Relaxed structures: Ge2SiC

In Ge2SiC, every Ge atom was replaced by Sn or Pb. Each began in the structure of Ge2SiC, and the atoms and the lattice relaxed within its symmetry.

Ge2SiC (R3m), relaxed in r2SCAN (our DFT code):
{"group": "R3m", "cell": {"a": 3.55, "c": 35.541}, "sites": [["C", "3a", 0, 0, 0.256], ["C", "3a", 0, 0, 0.9961], ["Ge", "3a", 0, 0, 0.3122], ["Ge", "3a", 0, 0, 0.5075], ["Ge", "3a", 0, 0, 0.7437], ["Ge", "3a", 0, 0, 0.811], ["Si", "3a", 0, 0, 0.0493], ["Si", "3a", 0, 0, 0.5742]]}

Ge2SiC (R3m), relaxed in PBEsol (our DFT code):
{"group": "R3m", "cell": {"a": 3.511, "c": 35.81}, "sites": [["C", "3a", 0, 0, 0.2561], ["C", "3a", 0, 0, 0.9955], ["Ge", "3a", 0, 0, 0.312], ["Ge", "3a", 0, 0, 0.5088], ["Ge", "3a", 0, 0, 0.7437], ["Ge", "3a", 0, 0, 0.8105], ["Si", "3a", 0, 0, 0.0481], ["Si", "3a", 0, 0, 0.5754]]}

Ge2SiC (R3m), relaxed in OFR2 (VASP):
{"group": "R3m", "cell": {"a": 3.542, "c": 35.525}, "sites": [["C", "3a", 0, 0, 0.2558], ["C", "3a", 0, 0, 0.996], ["Ge", "3a", 0, 0, 0.3122], ["Ge", "3a", 0, 0, 0.5077], ["Ge", "3a", 0, 0, 0.7438], ["Ge", "3a", 0, 0, 0.8109], ["Si", "3a", 0, 0, 0.0493], ["Si", "3a", 0, 0, 0.5743]]}

Ge2SiC (R3m), relaxed in r2SCAN+SOC (our DFT code):
{"group": "R3m", "cell": {"a": 3.55, "c": 35.543}, "sites": [["C", "3a", 0, 0, 0.256], ["C", "3a", 0, 0, 0.9961], ["Ge", "3a", 0, 0, 0.3122], ["Ge", "3a", 0, 0, 0.5075], ["Ge", "3a", 0, 0, 0.7436], ["Ge", "3a", 0, 0, 0.811], ["Si", "3a", 0, 0, 0.0493], ["Si", "3a", 0, 0, 0.5743]]}

Ge2SiC (R3m), relaxed in HSE06 (our DFT code):
{"group": "R3m", "cell": {"a": 3.534, "c": 35.628}, "sites": [["C", "3a", 0, 0, 0.2562], ["C", "3a", 0, 0, 0.9958], ["Ge", "3a", 0, 0, 0.3122], ["Ge", "3a", 0, 0, 0.5081], ["Ge", "3a", 0, 0, 0.7435], ["Ge", "3a", 0, 0, 0.8107], ["Si", "3a", 0, 0, 0.0487], ["Si", "3a", 0, 0, 0.5748]]}

Ge2SiC (R3m), relaxed in WC (SIESTA):
{"group": "R3m", "cell": {"a": 3.549, "c": 35.976}, "sites": [["C", "3a", 0, 0, 0.2559], ["C", "3a", 0, 0, 0.9957], ["Ge", "3a", 0, 0, 0.3121], ["Ge", "3a", 0, 0, 0.5086], ["Ge", "3a", 0, 0, 0.7435], ["Ge", "3a", 0, 0, 0.8106], ["Si", "3a", 0, 0, 0.0485], ["Si", "3a", 0, 0, 0.5752]]}

Sn2SiC (R3m), unstable to distortion according to a learned potential, relaxed in r2SCAN (our DFT code):
{"group": "R3m", "cell": {"a": 3.276, "c": 50.887}, "sites": [["C", "3a", 0, 0, 0.0083], ["C", "3a", 0, 0, 0.7366], ["Si", "3a", 0, 0, 0.4146], ["Si", "3a", 0, 0, 0.9724], ["Sn", "3a", 0, 0, 0.1971], ["Sn", "3a", 0, 0, 0.2602], ["Sn", "3a", 0, 0, 0.4678], ["Sn", "3a", 0, 0, 0.6929]]}

Sn2SiC (R3m), unstable to distortion according to a learned potential, relaxed in PBEsol (our DFT code):
{"group": "R3m", "cell": {"a": 3.258, "c": 50.25}, "sites": [["C", "3a", 0, 0, 0.2626], ["C", "3a", 0, 0, 0.9919], ["Si", "3a", 0, 0, 0.0284], ["Si", "3a", 0, 0, 0.5847], ["Sn", "3a", 0, 0, 0.3069], ["Sn", "3a", 0, 0, 0.5308], ["Sn", "3a", 0, 0, 0.7409], ["Sn", "3a", 0, 0, 0.804]]}

Sn2SiC (R3m), unstable to distortion according to a learned potential, relaxed in r2SCAN+SOC (our DFT code):
{"group": "R3m", "cell": {"a": 3.275, "c": 50.886}, "sites": [["C", "3a", 0, 0, 0.2634], ["C", "3a", 0, 0, 0.9916], ["Si", "3a", 0, 0, 0.0276], ["Si", "3a", 0, 0, 0.5854], ["Sn", "3a", 0, 0, 0.3071], ["Sn", "3a", 0, 0, 0.5323], ["Sn", "3a", 0, 0, 0.7399], ["Sn", "3a", 0, 0, 0.8028]]}

Sn2SiC (R3m), unstable to distortion according to a learned potential, relaxed in HSE06 (our DFT code):
{"group": "R3m", "cell": {"a": 3.295, "c": 49.14}, "sites": [["C", "3a", 0, 0, 0.2612], ["C", "3a", 0, 0, 0.9912], ["Si", "3a", 0, 0, 0.0285], ["Si", "3a", 0, 0, 0.5833], ["Sn", "3a", 0, 0, 0.3065], ["Sn", "3a", 0, 0, 0.5287], ["Sn", "3a", 0, 0, 0.7424], ["Sn", "3a", 0, 0, 0.8083]]}

Sn2SiC (R3m), unstable to distortion according to a learned potential, relaxed in WC (SIESTA):
{"group": "R3m", "cell": {"a": 3.285, "c": 50.614}, "sites": [["C", "3a", 0, 0, 0.0083], ["C", "3a", 0, 0, 0.7374], ["Si", "3a", 0, 0, 0.4153], ["Si", "3a", 0, 0, 0.9717], ["Sn", "3a", 0, 0, 0.1962], ["Sn", "3a", 0, 0, 0.259], ["Sn", "3a", 0, 0, 0.4689], ["Sn", "3a", 0, 0, 0.6932]]}

Pb2SiC (R3m), unstable to distortion according to a learned potential, relaxed in r2SCAN (our DFT code):
{"group": "R3m", "cell": {"a": 3.379, "c": 52.833}, "sites": [["C", "3a", 0, 0, 0.0057], ["C", "3a", 0, 0, 0.7397], ["Pb", "3a", 0, 0, 0.1945], ["Pb", "3a", 0, 0, 0.261], ["Pb", "3a", 0, 0, 0.4689], ["Pb", "3a", 0, 0, 0.6927], ["Si", "3a", 0, 0, 0.4155], ["Si", "3a", 0, 0, 0.9721]]}

Pb2SiC (R3m), unstable to distortion according to a learned potential, relaxed in PBEsol (our DFT code):
{"group": "R3m", "cell": {"a": 3.358, "c": 51.923}, "sites": [["C", "3a", 0, 0, 0.2597], ["C", "3a", 0, 0, 0.9945], ["Pb", "3a", 0, 0, 0.3071], ["Pb", "3a", 0, 0, 0.5297], ["Pb", "3a", 0, 0, 0.7404], ["Pb", "3a", 0, 0, 0.8059], ["Si", "3a", 0, 0, 0.0288], ["Si", "3a", 0, 0, 0.584]]}

Pb2SiC (R3m), unstable to distortion according to a learned potential, relaxed in OFR2 (VASP):
{"group": "R3m", "cell": {"a": 3.37, "c": 52.07}, "sites": [["C", "3a", 0, 0, 0.0056], ["C", "3a", 0, 0, 0.7402], ["Pb", "3a", 0, 0, 0.1941], ["Pb", "3a", 0, 0, 0.2596], ["Pb", "3a", 0, 0, 0.4702], ["Pb", "3a", 0, 0, 0.6929], ["Si", "3a", 0, 0, 0.4162], ["Si", "3a", 0, 0, 0.9713]]}

Pb2SiC (R3m), unstable to distortion according to a learned potential, relaxed in r2SCAN+SOC (our DFT code):
{"group": "R3m", "cell": {"a": 3.352, "c": 54.309}, "sites": [["C", "3a", 0, 0, 0.0082], ["C", "3a", 0, 0, 0.7388], ["Pb", "3a", 0, 0, 0.196], ["Pb", "3a", 0, 0, 0.2566], ["Pb", "3a", 0, 0, 0.4661], ["Pb", "3a", 0, 0, 0.6943], ["Si", "3a", 0, 0, 0.4148], ["Si", "3a", 0, 0, 0.9753]]}

Pb2SiC (R3m), unstable to distortion according to a learned potential, relaxed in HSE06 (our DFT code):
{"group": "R3m", "cell": {"a": 3.363, "c": 52.95}, "sites": [["C", "3a", 0, 0, 0.007], ["C", "3a", 0, 0, 0.7381], ["Pb", "3a", 0, 0, 0.1952], ["Pb", "3a", 0, 0, 0.2609], ["Pb", "3a", 0, 0, 0.4677], ["Pb", "3a", 0, 0, 0.6932], ["Si", "3a", 0, 0, 0.4147], ["Si", "3a", 0, 0, 0.9732]]}

Pb2SiC (R3m), unstable to distortion according to a learned potential, relaxed in WC (SIESTA):
{"group": "R3m", "cell": {"a": 3.385, "c": 52.238}, "sites": [["C", "3a", 0, 0, 0.0056], ["C", "3a", 0, 0, 0.7401], ["Pb", "3a", 0, 0, 0.1946], ["Pb", "3a", 0, 0, 0.2593], ["Pb", "3a", 0, 0, 0.4702], ["Pb", "3a", 0, 0, 0.6929], ["Si", "3a", 0, 0, 0.4161], ["Si", "3a", 0, 0, 0.9711]]}
